Relaxed structures: InGa2Al3N6

In InGa2Al3N6, one Al atom in 9 (site 2 of 3) was replaced by Si or Ge. All runs used one cell of 36 atoms, in which the atoms and the lattice relaxed.

Si substituting for Al (site 2 of 3) in InGa2Al3N6 (P3m1), 1 in 9, spin-polarized, relaxed in PBE (VASP):
{"group": "P31m", "cell": {"a": 5.557, "c": 15.985}, "sites": [["Al", "1a", 0, 0, 0.011], ["Al", "1a", 0, 0, 0.3318], ["Al", "2b", "1/3", "2/3", 0.0113], ["Al", "2b", "1/3", "2/3", 0.3324], ["Al", "2b", "1/3", "2/3", 0.6525], ["Ga", "3c", 0, 0.6646, 0.4923], ["Ga", "3c", 0, 0.6666, 0.171], ["In", "3c", 0, 0.6671, 0.8327], ["N", "1a", 0, 0, 0.2137], ["N", "1a", 0, 0, 0.5384], ["N", "1a", 0, 0, 0.8936], ["N", "2b", "1/3", "2/3", 0.2142], ["N", "2b", "1/3", "2/3", 0.5339], ["N", "2b", "1/3", "2/3", 0.8937], ["N", "3c", 0, 0.6667, 0.0481], ["N", "3c", 0, 0.668, 0.3695], ["N", "3c", 0, 0.6889, 0.6842], ["Si", "1a", 0, 0, 0.651]]}

Ge substituting for Al (site 2 of 3) in InGa2Al3N6 (P3m1), 1 in 9, spin-polarized, relaxed in PBE (VASP):
{"group": "P31m", "cell": {"a": 5.585, "c": 16.008}, "sites": [["Al", "1a", 0, 0, 0.0114], ["Al", "1a", 0, 0, 0.3313], ["Al", "2b", "1/3", "2/3", 0.0115], ["Al", "2b", "1/3", "2/3", 0.3312], ["Al", "2b", "1/3", "2/3", 0.6527], ["Ga", "3c", 0, 0.6627, 0.4909], ["Ga", "3c", 0, 0.6667, 0.1708], ["Ge", "1a", 0, 0, 0.6532], ["In", "3c", 0, 0.6666, 0.8343], ["N", "1a", 0, 0, 0.2132], ["N", "1a", 0, 0, 0.5328], ["N", "1a", 0, 0, 0.894], ["N", "2b", "1/3", "2/3", 0.2131], ["N", "2b", "1/3", "2/3", 0.5336], ["N", "2b", "1/3", "2/3", 0.8941], ["N", "3c", 0, 0.6667, 0.0478], ["N", "3c", 0, 0.6668, 0.3681], ["N", "3c", 0, 0.6683, 0.6883]]}
